Tetragonal HfVAl2 from first principles

HfVAl2 was derived from TiVAl2 (P4/mmm) by replacing Ti by Hf.

The DFT code relaxed the cell in r2SCAN, with the DFT code's soft PAW datasets, plane waves to 500 eV, Gaussian smearing of 0.1 eV. A copy was also relaxed with the hybrid HSE06.

Computing times, on virtual CPUs of a shared AMD EPYC server
Method | k-points | One run
r2SCAN | 13×13×4 | 31 s on 1 CPU
r2SCAN+SOC | 13×13×4 | 45 s on 1 CPU
HSE06 | 11×11×3 | 39 s on 2 CPUs
One run is the wall time to compute the 4-atom cell from scratch, at fixed geometry with those k-points, plus any analysis of its bands, orbitals and charges, which differs between methods.

The plasma energy is the unscreened one, from the bands' slopes on the Fermi surface, which was sampled on a fine grid of its own, and not on the k-mesh. It is not the plasmon's energy, which is shifted by transitions between bands. Among metals that have been measured, Drude fits to optical data mostly come within 10% of such values for simple and noble metals. They are up to about 40% lower for transition metals and their compounds, and lower still for strongly correlated ones. The mean over directions is a root mean square. Spin-orbit coupling can matter with Hf: in tests on metals with 5d elements, it lowered the plasma energy by 5% typically and 17% at most. The resistivity is only the part that phonons cause in a perfect, ordered crystal, by the Boltzmann equation with harmonic phonons and no thermal expansion. In tests, half of 74 compounds measured 1.1 to 2 times r2SCAN's value, or 1.2 to 2.1 times PBEsol's, in part from their defects. A quarter measured more, carbides often several times as much, and a few about a third less than was computed. Spin-orbit coupling is left out, and can matter with Hf: in tests with Ta, W, Re, Ir and Pt, leaving it out put the resistivity 4 to 36% low. The mean over directions is the inverse of the mean conductivity, and is near a polycrystal's value. HSE06 tends to make a metal's bands too wide and its moments too large, so a GGA is often nearer to measurement.

{"space_group": "P4/mmm (No. 123)", "abc_angstrom": [2.839, 2.839, 8.101], "angles": [90, 90, 90], "sites": [["Al", "2h", 0.5, 0.5, 0.2702], ["Hf", "1a", 0, 0, 0], ["V", "1b", 0, 0, 0.5]]}

Method | Formation energy (eV/atom) | Volume per atom (Å³) | Resistivity from phonons at 300 K (mean over directions), in μΩ cm | Drude plasma energy (mean over directions), in eV
r2SCAN | −0.274 | 16.32 | 20.5 | 4.55
HSE06 | −0.269 | 16.34 | n/a | n/a

It has no band gap in r2SCAN, and the states at the Fermi level are mainly V d and Hf d. It has none in HSE06 either. PBEsol in a DFT program disagrees on the resistivity from phonons at 300 K (mean over directions), giving 27.3 μΩ cm.

At 0 K, r2SCAN finds no imaginary vibration in a supercell of 200 atoms.